Crystal record: Si7GeC3Sn3 (Cm)

This crystal was derived from Si7Ge4Sn3 (Cm; itself made from Si by substitution) by replacing 75% of the Ge by C in an ordered pattern.

How was it computed?
VASP relaxed the cell in PBE, with PBE PAW potentials (C, Si, Ge_d, Sn_d), a 520 eV cutoff, Gaussian smearing of 0.1 eV. A copy was also relaxed with the machine-learned potential PET-MAD-S 1.6.

Computing times, on virtual CPUs of a shared server
Method | k-points | One run
PBE (VASP) | 8×8×4 | 2.6 min on 6 CPUs
SCAN (VASP) | 8×8×4 | 2.6 min on 12 CPUs
PET-MAD-S 1.6 | n/a | under 1 s on 1 CPU
One run is the wall time to compute the 14-atom cell from scratch, at fixed geometry with those k-points, plus any analysis of its bands, orbitals and charges, which differs between methods.

The density of states is a broadened average over interpolated bands, and can be 20% or more from the value at the Fermi level itself. The formation energy's elemental references include diamond-cubic C.

Where are the atoms?
Monoclinic, Cm (No. 8), with a = 16.689 Å, b = 3.716 Å, c = 8.966 Å, β = 111.6°
Si 2a (0.8763, 0, 0.058), 2a (0.8786, 0, 0.800), 2a (0.1299, 0, 0.664), 2a (0.7180, 0, 0.669), 2a (0.3127, 0, 0.383), 2a (0.0016, 0, 0.286), 2a (0.5472, 0, 0.176)
C 2a (0.5278, 0, 0.947), 2a (0.4428, 0, 0.796), 2a (0.0136, 0, 0.510)
Ge 2a (0.4590, 0, 0.568)
Sn 2a (0.2815, 0, 0.087), 2a (0.1028, 0, 0.929), 2a (0.7082, 0, 0.376)

What is known of its stability?
At 0 K, PET-MAD-S 1.6 finds no imaginary vibration in a supercell of 28 atoms. In PBE it is unstable against its elements.

What does the calculation predict?
Property | Method and value
Formation energy (eV/atom) | PBE gives 0.476, PET-MAD-S 1.6 gives 0.508
Volume per atom (Å³) | PBE gives 18.46, PET-MAD-S 1.6 gives 18.09
Bulk modulus (GPa) | PET-MAD-S 1.6 gives 88
Density of states within 0.4 eV of E_F (states/eV per atom) | PBE gives 0.14

It has no band gap in PBE.